Tetragonal LaFeNiSi2 from first principles

LaFeNiSi2 was modelled from LaFeRhSi2 (I-4m2) by replacing Rh by Mn, then replacing Mn by Ni.

How was it computed?
Structure relaxed by r2SCAN in our DFT code. Also run on that structure: PBEsol+SOC (VASP). Relaxed separately: the hybrid HSE06 (our DFT code) and PBEsol (our DFT code).

Computing times, on virtual CPUs of a shared Intel Xeon server
Method | k-points | One run
r2SCAN (our DFT code) | 9×9×9 | 2.4 min on 1 CPU
PBEsol (our DFT code) | 9×9×9 | 88 s on 1 CPU
PBEsol+SOC (VASP) | 9×9×9 | not given
TM (VASP) | 9×9×9 | not given
HSE06 (our DFT code) | 7×7×7 | 3.5 min on 2 CPUs
One run is the wall time to compute the 5-atom cell from scratch, at fixed geometry with those k-points, plus any analysis of its bands, orbitals and charges, which differs between methods.

The properties listed below are for a state with no moment on Fe or Ni. HSE06 tends to make a metal's bands too wide and its moments too large, so a GGA is often nearer to measurement. The density of states is a broadened average over interpolated bands, and can be 20% or more from the value at the Fermi level itself.

Where are the atoms?
The crystal is tetragonal (I-4m2). Its primitive cell in fractional coordinates:
a, b, c = 3.967, 3.967, 5.864 Å; α, β, γ = 70.23°, 70.23°, 90°
Si 0.3618 0.3618 0.2764
Si 0.6382 0.6382 0.7236
Fe 0.75 0.25 0.5
Ni 0.25 0.75 0.5
La 0 0 0

What does the calculation predict?
Property | Method and value
Formation energy (eV/atom) | r2SCAN gives −0.582, HSE06 gives −0.474, PBEsol gives −0.726
Volume per atom (Å³) | r2SCAN gives 16.21, HSE06 gives 15.98, PBEsol gives 15.75
Bulk modulus (GPa) | HSE06 gives 128, PBEsol gives 129
Density of states at E_F (states/eV per atom) | r2SCAN gives 0.63, HSE06 gives 0.27, PBEsol gives 0.79, PBEsol+SOC gives 0.81
Shear modulus (GPa) | HSE06 gives 96, PBEsol gives 77
Debye temperature from elasticity (K) | HSE06 gives 504, PBEsol gives 453
Highest phonon at Γ (cm⁻¹) | r2SCAN gives 376, HSE06 gives 366, PBEsol gives 383

It has no band gap in r2SCAN. It has none in HSE06 either.

What is known of its stability?
At 0 K, r2SCAN finds no imaginary vibration at the zone centre.